Relaxed structures: Ba2ScTaO6

One point defect at a time was put into Ba2ScTaO6: O vacancy (next to 1 Ta); Ba vacancy; Cu interstitial. The perfect cell has 30 atoms. Its lattice was held, and the atoms relaxed.

A neutral O vacancy (next to 1 Ta) in Ba2ScTaO6 (Amm2), 30-atom cell, relaxed in PBE (VASP):
29
Lattice="-5.8879 0 -0.0118 0.0169 0 -8.3932 2.9439 -8.8149 0.0059" pbc="T T T"
O -2.893 -5.941 -8.277
O 0.051 -2.874 -8.271
O -2.893 0 -8.317
Ta -2.901 0 -6.402
O -1.395 -7.378 -6.264
O 1.486 -7.376 -6.261
Ta -2.902 -5.861 -6.314
O -4.371 -4.408 -6.345
O -1.427 -4.407 -6.339
Ta 0.042 -2.954 -6.308
O -4.339 -1.437 -6.27
O -1.458 -1.439 -6.266
O -2.902 -5.862 -4.353
O 0.042 -2.952 -4.347
Ba 0.04 -5.862 -4.07
Ba -2.904 -2.953 -4.076
Ba -5.849 0 -4.121
O -1.426 -7.353 -2.158
O 1.499 -7.353 -2.152
O -4.37 -1.462 -2.164
O -1.445 -1.462 -2.158
Sc -2.907 -5.887 -2.139
O -4.379 -4.408 -2.095
O -1.435 -4.407 -2.09
Sc 0.037 -2.928 -2.133
Sc -2.907 0 -2.1
Ba 0.032 -5.843 -0.186
Ba -2.912 -2.972 -0.192
Ba -5.856 0 -0.216

A neutral Cu interstitial in Ba2ScTaO6 (Amm2), 30-atom cell, spin-polarized, relaxed in PBE (VASP):
31
Lattice="-5.8879 0 -0.0118 0.0169 0 -8.3932 2.9439 -8.8149 0.0059" pbc="T T T"
O -2.913 -5.899 -8.295
O 0.033 -2.956 -8.295
O -2.925 -0.025 -8.284
O -1.837 -7.713 -6.323
O 1.281 -7.232 -6.317
Cu -0.521 -6.331 -6.32
Ta -3.069 -5.916 -6.325
O -1.397 -4.507 -6.322
O -4.37 -4.407 -6.328
Ta 0.03 -2.985 -6.319
O -4.343 -1.612 -6.328
O -1.457 -1.512 -6.322
Ta -2.983 -0.193 -6.325
O -2.921 -5.899 -4.355
O -2.932 -0.025 -4.366
O 0.025 -2.956 -4.343
Ba -2.899 -2.986 -4.084
Ba 0.008 -0.019 -4.074
Ba 0.126 -5.827 -3.814
O 1.533 -7.368 -2.119
O -1.407 -7.342 -2.125
Sc -2.856 -5.906 -2.128
O -4.34 -4.39 -2.131
O -1.416 -4.417 -2.125
Sc 0.029 -2.886 -2.122
O -4.404 -1.459 -2.131
O -1.47 -1.499 -2.126
Sc -2.925 -0.045 -2.128
Ba 0.119 -5.827 -0.431
Ba -2.907 -2.986 -0.173
Ba 0 -0.019 -0.171
